Relaxed structures: Sn

Biaxial strain was applied to pure Sn in the (001) plane. Positive strain is tensile. The atoms and the rest of the lattice relaxed, so that the only stress is the imposed one.

Sn (Fd-3m), -1% biaxial strain in the (001) plane, relaxed in PBE (SIESTA):
{"group": "I4_1/amd", "origin": 2, "cell": {"a": 4.677, "c": 6.746}, "sites": [["Sn", "4a", 0, 0.25, 0.875]]}

Sn (Fd-3m), -0.5% biaxial strain in the (001) plane, relaxed in r2SCAN (VASP):
{"group": "I4_1/amd", "origin": 2, "cell": {"a": 4.621, "c": 6.599}, "sites": [["Sn", "4a", 0, 0.25, 0.875]]}

Sn (Fd-3m), -0.5% biaxial strain in the (001) plane, relaxed in PBE (SIESTA):
{"group": "I4_1/amd", "origin": 2, "cell": {"a": 4.701, "c": 6.714}, "sites": [["Sn", "4a", 0, 0.25, 0.875]]}

Sn (Fd-3m), +0.5% biaxial strain in the (001) plane, relaxed in r2SCAN (VASP):
{"group": "I4_1/amd", "origin": 2, "cell": {"a": 4.667, "c": 6.537}, "sites": [["Sn", "4a", 0, 0.25, 0.875]]}

Sn (Fd-3m), +0.5% biaxial strain in the (001) plane, relaxed in PBE (SIESTA):
{"group": "I4_1/amd", "origin": 2, "cell": {"a": 4.748, "c": 6.648}, "sites": [["Sn", "4a", 0, 0.25, 0.875]]}

Sn (Fd-3m), +1% biaxial strain in the (001) plane, relaxed in r2SCAN (VASP):
{"group": "I4_1/amd", "origin": 2, "cell": {"a": 4.691, "c": 6.506}, "sites": [["Sn", "4a", 0, 0.25, 0.875]]}

Sn (Fd-3m), +1% biaxial strain in the (001) plane, relaxed in PBE (SIESTA):
{"group": "I4_1/amd", "origin": 2, "cell": {"a": 4.772, "c": 6.615}, "sites": [["Sn", "4a", 0, 0.25, 0.875]]}

Sn (Fd-3m), +1% biaxial strain in the (001) plane, other dimensions held, relaxed in r2SCAN (VASP):
{"group": "I4_1/amd", "origin": 2, "cell": {"a": 4.691, "c": 6.568}, "sites": [["Sn", "4a", 0, 0.25, 0.875]]}

Sn (Fd-3m), +1% biaxial strain in the (001) plane, other dimensions held, relaxed in PBE (SIESTA):
{"group": "I4_1/amd", "origin": 2, "cell": {"a": 4.772, "c": 6.682}, "sites": [["Sn", "4a", 0, 0.25, 0.875]]}
